Computed properties of La2Pd2PSbO2 (P4mm)

La2Pd2PSbO2 was derived from La2Pd2PAsO2 (P4mm) by replacing As by Sb.

The geometry is from PBEsol (420 eV cutoff) under symmetry constraints. Values from the hybrid HSE06, the machine-learned potential SevenNet-0 and r2SCAN follow a separate relaxation.

Computing times, on virtual CPUs of a shared Intel Xeon server
Method | k-points | One run
PBEsol | 9×9×5 | 1.8 min on 1 CPU
r2SCAN | 9×9×5 | 2.6 min on 1 CPU
HSE06 | 7×7×4 | 2.9 min on 4 CPUs
SevenNet-0 | n/a | under 1 s on 1 CPU
PBEsol+DMFT (w2dynamics) | 8×8×4 | not given
One run is the wall time to compute the 8-atom cell from scratch, at fixed geometry with those k-points, plus any analysis of its bands, orbitals and charges, which differs between methods. DMFT's k-points and times are for primitive cells, which can have fewer atoms, and one run covers its bands and all the iterations of its loop.

The formation energy's elemental references include orthorhombic P. HSE06 tends to make a metal's bands too wide and its moments too large, so a GGA is often nearer to measurement. The density of states is a broadened average over interpolated bands, and can be 20% or more from the value at the Fermi level itself.

Property | PBEsol | HSE06 | SevenNet-0 | r2SCAN
Formation energy (eV/atom) | −1.930 | −2.013 | −1.868 | −2.054
Volume per atom (Å³) | 18.62 | 19.19 | 19.79 | 19.34
Bulk modulus (GPa) | 87 | n/a | 85 | 85
Density of states at E_F (states/eV per atom) | 0.43 | 0.32 | n/a | 0.41
Shear modulus (GPa) | 37 | n/a | 29 | 36
Debye temperature from elasticity (K) | 279 | n/a | 248 | 276
Highest phonon at Γ (cm⁻¹) | 381 | n/a | 413 | 385

It has no band gap in PBEsol. It has none in HSE06 either. Dynamical mean-field theory (PBEsol+DMFT in w2dynamics; U = 5.2 eV and J = 0.7 eV on Pd d; a static U of 8 eV on O p and 2 eV on P p and 2 eV on Sb p; no 4f states) describes the paramagnet at 600 K. Such results depend on U and J, and some true Mott insulators stay metals. The paramagnet is a Fermi liquid. It has a mass enhancement of 1.0 and no large unscreened d moment.

At 0 K, PBEsol finds no imaginary vibration at the zone centre.

The crystal is tetragonal (P4mm). Its primitive cell in extended XYZ format, in Å:
8
Lattice="4.1975 0 0 0 4.1975 0 0 0 8.4564" pbc="T T T"
O 2.099 0 1.124
O 0 2.099 1.124
P 2.099 2.099 6.725
Sb 0 0 4.028
Pd 2.099 0 5.628
Pd 0 2.099 5.628
La 0 0 8.422
La 2.099 2.099 2.238